Relaxed structures: In2TeSe

The Se and Te atoms of In2TeSe were arranged in different patterns on the sites that they share. All patterns used one cell of 12 atoms with 6 of these sites, and the atoms and the lattice relaxed.

In2TeSe (Cm), Cm order with 48% unlike pairs, relaxed in PBE+D3(BJ) (VASP):
{"group": "Cm", "cell": {"a": 21.678, "b": 4.185, "c": 8.871, "beta": 105.08}, "sites": [["In", "2a", 0.0005, 0, 0.9867], ["In", "2a", 0.1339, 0.5, 0.6712], ["In", "2a", 0.1638, 0.5, 0.9969], ["In", "2a", 0.2961, 0, 0.6661], ["In", "2a", 0.3302, 0, 0.9925], ["In", "2a", 0.4613, 0.5, 0.6612], ["Se", "2a", 0.1244, 0, 0.1366], ["Se", "2a", 0.2272, 0.5, 0.5229], ["Se", "2a", 0.3905, 0, 0.5225], ["Te", "2a", 0.0588, 0, 0.4983], ["Te", "2a", 0.2938, 0.5, 0.1684], ["Te", "2a", 0.4618, 0, 0.1573]]}

In2TeSe (Cm), Cm order with 56% unlike pairs, relaxed in PBE+D3(BJ) (VASP):
{"group": "Cm", "cell": {"a": 21.667, "b": 4.194, "c": 8.901, "beta": 106.6}, "sites": [["In", "2a", 0.0013, 0, 0.0077], ["In", "2a", 0.1362, 0.5, 0.6788], ["In", "2a", 0.1748, 0.5, 0.0053], ["In", "2a", 0.296, 0, 0.6773], ["In", "2a", 0.3362, 0, 0.0051], ["In", "2a", 0.4645, 0.5, 0.6803], ["Se", "2a", 0.2272, 0.5, 0.5316], ["Se", "2a", 0.3014, 0.5, 0.1519], ["Se", "2a", 0.4629, 0, 0.1493], ["Te", "2a", 0.0583, 0, 0.5119], ["Te", "2a", 0.1357, 0, 0.1741], ["Te", "2a", 0.3883, 0, 0.5072]]}

In2TeSe (Cm), Cm order with 41% unlike pairs, relaxed in PBE+D3(BJ) (VASP):
{"group": "Cm", "cell": {"a": 21.711, "b": 4.187, "c": 8.876, "beta": 105.65}, "sites": [["In", "2a", 0.0279, 0, 0.3242], ["In", "2a", 0.1651, 0.5, 0.0014], ["In", "2a", 0.2047, 0.5, 0.3278], ["In", "2a", 0.3353, 0, 0.9977], ["In", "2a", 0.3685, 0, 0.3258], ["In", "2a", 0.4924, 0.5, 0.9988], ["Se", "2a", 0.275, 0, 0.47], ["Se", "2a", 0.3688, 0.5, 0.8474], ["Se", "2a", 0.436, 0.5, 0.4745], ["Te", "2a", 0.0329, 0.5, 0.8328], ["Te", "2a", 0.1067, 0.5, 0.488], ["Te", "2a", 0.204, 0, 0.8309]]}

In2TeSe (Cm), relaxed in PBE+D3(BJ) (VASP):
{"group": "Cm", "cell": {"a": 7.246, "b": 4.188, "c": 8.802, "beta": 105.91}, "sites": [["In", "2a", 0.0062, 0, 0.9973], ["In", "2a", 0.3966, 0.5, 0.6675], ["Se", "2a", 0.1825, 0, 0.5247], ["Te", "2a", 0.3975, 0, 0.1708]]}
